Relaxed structures: GaB2N2As

One point defect at a time was put into GaB2N2As: B vacancy (2-fold site); N vacancy (4-fold site). The perfect cell has 36 atoms. Its lattice was held, and the atoms relaxed.

A neutral B vacancy (2-fold site) in GaB2N2As (Cm), 36-atom cell, relaxed in LDA (VASP):
35
Lattice="5.0269 -4.529 -0.1453 -5.0269 -4.529 0.1453 3.8799 0 -7.8693" pbc="T T T"
N 7.189 -4.529 -7.862
N 2.17 -6.083 -7.716
B 8.75 -4.529 -7.724
N 2.17 -2.975 -7.716
B 3.702 -6.142 -7.52
B 3.702 -2.916 -7.52
Ga 6.361 -6.029 -6.85
Ga 6.361 -3.028 -6.85
Ga 1.484 -4.529 -6.7
N 4.558 -6.47 -6.362
N 4.558 -2.588 -6.362
N -0.46 -4.529 -6.104
B -0.557 -5.941 -5.275
B -0.557 -3.117 -5.275
As 2.5 -7.58 -4.731
As 2.719 -4.529 -4.734
As 2.5 -1.478 -4.731
N 0.229 -6.005 -3.867
N 0.229 -3.053 -3.867
N 5.491 -4.529 -3.676
B 1.759 -6.005 -3.615
B 1.759 -3.053 -3.615
B -3.147 -4.529 -3.277
Ga 4.438 -5.999 -3.176
Ga 4.438 -3.059 -3.176
Ga -0.451 -4.529 -2.803
N 2.61 -6.024 -2.255
N 2.61 -3.034 -2.255
N -2.258 -4.529 -2.034
B 2.535 -4.529 -1.35
B -2.466 -6.045 -1.189
B -2.466 -3.012 -1.189
As 0.531 -7.582 -0.967
As 0.531 -1.476 -0.967
As 0.571 -4.529 -0.737

A neutral N vacancy (4-fold site) in GaB2N2As (Cm), 36-atom cell, spin-polarized, relaxed in LDA (VASP):
35
Lattice="5.0269 -4.529 -0.1453 -5.0269 -4.529 0.1453 3.8799 0 -7.8693" pbc="T T T"
N 2.168 -6.091 -7.757
N 2.168 -2.967 -7.757
B 3.76 -6.043 -7.545
B 3.76 -3.015 -7.545
B -1.05 -4.529 -7.24
Ga 6.563 -5.799 -7.039
Ga 6.563 -3.259 -7.039
Ga 1.483 -4.529 -6.769
N 4.597 -6.015 -6.194
N 4.597 -3.043 -6.194
N -0.333 -4.529 -5.933
B 4.5 -4.529 -5.32
B -0.515 -6.069 -5.131
B -0.515 -2.988 -5.131
As 2.503 -7.557 -4.78
As 2.517 -4.529 -4.753
As 2.503 -1.501 -4.78
N 5.268 -4.529 -3.961
N 0.229 -6.066 -3.784
N 0.229 -2.992 -3.784
B 1.789 -6.043 -3.682
B 1.789 -3.015 -3.682
B -3.211 -4.529 -3.494
Ga 4.502 -6.007 -2.949
Ga -0.578 -4.529 -2.865
Ga 4.502 -3.051 -2.949
N 2.592 -6.006 -2.298
N 2.592 -3.052 -2.298
N -2.434 -4.529 -2.103
B 2.292 -4.529 -1.644
B -2.519 -6.03 -1.214
B -2.519 -3.028 -1.214
As 0.524 -7.572 -0.751
As 0.475 -4.529 -0.834
As 0.524 -1.486 -0.751
